Relaxed structures: Ti3C2Si

Hydrostatic pressure was applied to Ti3C2Si. The atoms and the lattice relaxed at each pressure.

Ti3C2Si (P63/mmc), relaxed in r2SCAN+rVV10:
{"group": "P6_3/mmc", "cell": {"a": 3.061, "c": 17.657}, "sites": [["C", "4f", "1/3", "2/3", 0.5724], ["Si", "2b", 0, 0, 0.25], ["Ti", "2a", 0, 0, 0], ["Ti", "4f", "1/3", "2/3", 0.1351]]}

Ti3C2Si (P63/mmc), at 1.5 GPa, relaxed in r2SCAN:
{"group": "P6_3/mmc", "cell": {"a": 3.059, "c": 17.641}, "sites": [["C", "4f", "1/3", "2/3", 0.5725], ["Si", "2b", 0, 0, 0.25], ["Ti", "2a", 0, 0, 0], ["Ti", "4f", "1/3", "2/3", 0.1352]]}

Ti3C2Si (P63/mmc), at 1.5 GPa, relaxed in PBEsol:
{"group": "P6_3/mmc", "cell": {"a": 3.035, "c": 17.541}, "sites": [["C", "4f", "1/3", "2/3", 0.5722], ["Si", "2b", 0, 0, 0.25], ["Ti", "2a", 0, 0, 0], ["Ti", "4f", "1/3", "2/3", 0.135]]}

Ti3C2Si (P63/mmc), at 1.5 GPa, relaxed in r2SCAN+rVV10:
{"group": "P6_3/mmc", "cell": {"a": 3.054, "c": 17.614}, "sites": [["C", "4f", "1/3", "2/3", 0.5725], ["Si", "2b", 0, 0, 0.25], ["Ti", "2a", 0, 0, 0], ["Ti", "4f", "1/3", "2/3", 0.1353]]}

Ti3C2Si (P63/mmc), at 1.5 GPa, relaxed in HSE06:
{"group": "P6_3/mmc", "cell": {"a": 3.041, "c": 17.579}, "sites": [["C", "4f", "1/3", "2/3", 0.5724], ["Si", "2b", 0, 0, 0.25], ["Ti", "2a", 0, 0, 0], ["Ti", "4f", "1/3", "2/3", 0.1348]]}

Ti3C2Si (P63/mmc), at 3 GPa, relaxed in r2SCAN:
{"group": "P6_3/mmc", "cell": {"a": 3.052, "c": 17.599}, "sites": [["C", "4f", "1/3", "2/3", 0.5725], ["Si", "2b", 0, 0, 0.25], ["Ti", "2a", 0, 0, 0], ["Ti", "4f", "1/3", "2/3", 0.1353]]}

Ti3C2Si (P63/mmc), at 3 GPa, relaxed in PBEsol:
{"group": "P6_3/mmc", "cell": {"a": 3.027, "c": 17.498}, "sites": [["C", "4f", "1/3", "2/3", 0.5722], ["Si", "2b", 0, 0, 0.25], ["Ti", "2a", 0, 0, 0], ["Ti", "4f", "1/3", "2/3", 0.1352]]}

Ti3C2Si (P63/mmc), at 3 GPa, relaxed in r2SCAN+rVV10:
{"group": "P6_3/mmc", "cell": {"a": 3.046, "c": 17.572}, "sites": [["C", "4f", "1/3", "2/3", 0.5725], ["Si", "2b", 0, 0, 0.25], ["Ti", "2a", 0, 0, 0], ["Ti", "4f", "1/3", "2/3", 0.1354]]}

Ti3C2Si (P63/mmc), at 3 GPa, relaxed in HSE06:
{"group": "P6_3/mmc", "cell": {"a": 3.034, "c": 17.539}, "sites": [["C", "4f", "1/3", "2/3", 0.5724], ["Si", "2b", 0, 0, 0.25], ["Ti", "2a", 0, 0, 0], ["Ti", "4f", "1/3", "2/3", 0.1349]]}

Ti3C2Si (P63/mmc), at 6 GPa, relaxed in r2SCAN:
{"group": "P6_3/mmc", "cell": {"a": 3.037, "c": 17.519}, "sites": [["C", "4f", "1/3", "2/3", 0.5726], ["Si", "2b", 0, 0, 0.25], ["Ti", "2a", 0, 0, 0], ["Ti", "4f", "1/3", "2/3", 0.1357]]}

Ti3C2Si (P63/mmc), at 6 GPa, relaxed in PBEsol:
{"group": "P6_3/mmc", "cell": {"a": 3.013, "c": 17.418}, "sites": [["C", "4f", "1/3", "2/3", 0.5723], ["Si", "2b", 0, 0, 0.25], ["Ti", "2a", 0, 0, 0], ["Ti", "4f", "1/3", "2/3", 0.1356]]}

Ti3C2Si (P63/mmc), at 6 GPa, relaxed in r2SCAN+rVV10:
{"group": "P6_3/mmc", "cell": {"a": 3.032, "c": 17.494}, "sites": [["C", "4f", "1/3", "2/3", 0.5726], ["Si", "2b", 0, 0, 0.25], ["Ti", "2a", 0, 0, 0], ["Ti", "4f", "1/3", "2/3", 0.1358]]}

Ti3C2Si (P63/mmc), at 6 GPa, relaxed in HSE06:
{"group": "P6_3/mmc", "cell": {"a": 3.02, "c": 17.462}, "sites": [["C", "4f", "1/3", "2/3", 0.5725], ["Si", "2b", 0, 0, 0.25], ["Ti", "2a", 0, 0, 0], ["Ti", "4f", "1/3", "2/3", 0.1353]]}
